Relaxed structures: ScHf6N8

One point defect at a time was put into ScHf6N8: Hf vacancy; Sc-on-Hf antisite; O interstitial. The perfect cell has 30 atoms. Its lattice was held, and the atoms relaxed.

A neutral Hf vacancy in ScHf6N8 (Fm-3m), 30-atom cell, relaxed in r2SCAN:
{"group": "C2/m", "cell": {"a": 8.97, "b": 8.97, "c": 8.97, "beta": 90.0}, "sites": [["Hf", "2b", 0, 0.5, 0], ["Hf", "2c", 0, 0, 0.5], ["Hf", "2d", 0, 0.5, 0.5], ["Hf", "4e", 0.25, 0.25, 0], ["Hf", "4f", 0.25, 0.25, 0.5], ["Hf", "8j", 0.0031, 0.2363, 0.7581], ["N", "4g", 0, 0.2568, 0], ["N", "4h", 0, 0.2497, 0.5], ["N", "4i", 0.0084, 0.5, 0.7456], ["N", "4i", 0.009, 0, 0.2667], ["N", "4i", 0.2339, 0.5, 0.9892], ["N", "4i", 0.2478, 0.5, 0.5071], ["N", "8j", 0.248, 0.2429, 0.2491], ["Sc", "4i", 0.2494, 0.5, 0.7567]]}

A neutral Hf vacancy in ScHf6N8 (Fm-3m), 30-atom cell, relaxed in PBEsol:
{"group": "C2/m", "cell": {"a": 8.923, "b": 8.923, "c": 8.923, "beta": 90.0}, "sites": [["Hf", "2b", 0, 0.5, 0], ["Hf", "2c", 0, 0, 0.5], ["Hf", "2d", 0, 0.5, 0.5], ["Hf", "4e", 0.25, 0.25, 0], ["Hf", "4f", 0.25, 0.25, 0.5], ["Hf", "8j", 0.0027, 0.2378, 0.7573], ["N", "4g", 0, 0.256, 0], ["N", "4h", 0, 0.2499, 0.5], ["N", "4i", 0.0078, 0.5, 0.7462], ["N", "4i", 0.0088, 0, 0.2658], ["N", "4i", 0.2348, 0.5, 0.9896], ["N", "4i", 0.2479, 0.5, 0.5067], ["N", "8j", 0.2481, 0.2435, 0.2493], ["Sc", "4i", 0.2499, 0, 0.2434]]}

A neutral Sc-on-Hf antisite in ScHf6N8 (Fm-3m), 30-atom cell, relaxed in r2SCAN:
{"group": "C2/m", "cell": {"a": 8.97, "b": 8.97, "c": 8.97, "beta": 90.0}, "sites": [["Hf", "2b", 0, 0.5, 0], ["Hf", "2c", 0, 0, 0.5], ["Hf", "2d", 0, 0.5, 0.5], ["Hf", "4e", 0.25, 0.25, 0], ["Hf", "4f", 0.25, 0.25, 0.5], ["Hf", "8j", 0.0004, 0.2484, 0.7515], ["N", "4g", 0, 0.2501, 0], ["N", "4h", 0, 0.2496, 0.5], ["N", "4i", 0.0075, 0.5, 0.7493], ["N", "4i", 0.0082, 0, 0.2534], ["N", "4i", 0.2464, 0.5, 0.9917], ["N", "4i", 0.2493, 0.5, 0.5075], ["N", "8j", 0.2499, 0.2426, 0.2506], ["Sc", "2a", 0, 0, 0], ["Sc", "4i", 0.2494, 0, 0.2483]]}

A neutral Sc-on-Hf antisite in ScHf6N8 (Fm-3m), 30-atom cell, relaxed in PBEsol:
{"group": "C2/m", "cell": {"a": 8.923, "b": 8.923, "c": 8.923, "beta": 90.0}, "sites": [["Hf", "2b", 0, 0.5, 0], ["Hf", "2c", 0, 0, 0.5], ["Hf", "2d", 0, 0.5, 0.5], ["Hf", "4e", 0.25, 0.25, 0], ["Hf", "4f", 0.25, 0.25, 0.5], ["Hf", "8j", 0.0003, 0.2485, 0.7512], ["N", "4g", 0, 0.2498, 0], ["N", "4h", 0, 0.2497, 0.5], ["N", "4i", 0.007, 0.5, 0.7495], ["N", "4i", 0.0077, 0, 0.2528], ["N", "4i", 0.2469, 0.5, 0.9922], ["N", "4i", 0.2494, 0.5, 0.5071], ["N", "8j", 0.2498, 0.2431, 0.2504], ["Sc", "2a", 0, 0, 0], ["Sc", "4i", 0.2493, 0, 0.2484]]}

A neutral O interstitial in ScHf6N8 (Fm-3m), 30-atom cell, relaxed in r2SCAN:
31
Lattice="4.4848 0 4.4848 4.4848 0 -4.4848 0 8.9697 0" pbc="T T T"
N 4.513 0.004 -2.303
Hf 4.495 2.239 -2.259
N 2.28 6.705 -2.254
Hf 2.287 0.003 -2.209
N 2.251 2.239 -2.231
N 6.742 2.266 -2.219
N 4.491 4.493 -2.187
Hf 4.527 6.743 -2.244
Hf 2.213 4.466 -2.133
O 7.754 4.882 -0.47
Sc 0.029 0.009 0.004
N 2.221 0.02 0.003
Hf 6.695 2.112 0.015
Hf 2.272 2.198 0.01
N 8.968 2.176 0
N 4.496 2.29 -0.004
N 2.329 4.497 0.028
Sc 4.484 4.485 -0.011
N 4.524 6.676 -0.003
Hf 2.277 6.792 0.004
Hf 6.778 6.751 -0.009
N 0.11 6.892 0.015
N 6.817 8.932 0.001
N 6.573 4.377 0.124
N 4.594 4.469 2.073
Hf 2.269 0.008 2.219
Hf 2.252 4.485 2.193
N 2.276 6.733 2.231
Hf 4.529 6.771 2.218
N 4.517 0 2.305
Hf 4.502 2.226 2.256

A neutral O interstitial in ScHf6N8 (Fm-3m), 30-atom cell, relaxed in PBEsol:
31
Lattice="4.4617 0 4.4617 4.4617 0 -4.4617 0 8.9234 0" pbc="T T T"
N 4.489 0.004 -2.287
Hf 2.273 0.002 -2.2
N 2.238 2.226 -2.221
Hf 4.47 2.227 -2.244
N 6.706 2.251 -2.21
N 4.463 4.47 -2.183
N 2.267 6.672 -2.24
Hf 4.502 6.709 -2.23
Hf 2.205 4.444 -2.124
O 7.739 4.847 -0.455
Sc 0.029 0.009 0.004
N 2.212 0.021 0.003
Hf 6.663 2.104 0.013
Hf 2.255 2.194 0.01
N 8.92 2.17 -0.001
N 4.472 2.276 -0.004
N 2.312 4.474 0.027
Sc 4.465 4.463 -0.012
N 4.498 6.647 -0.002
Hf 2.265 6.749 0.006
Hf 6.743 6.714 -0.009
N 0.106 6.852 0.015
N 6.776 8.888 0.001
N 6.547 4.362 0.113
N 4.565 4.448 2.065
Hf 2.256 0.007 2.21
Hf 4.478 2.214 2.24
Hf 2.242 4.462 2.188
N 2.266 6.697 2.223
Hf 4.505 6.734 2.208
N 4.492 0 2.288
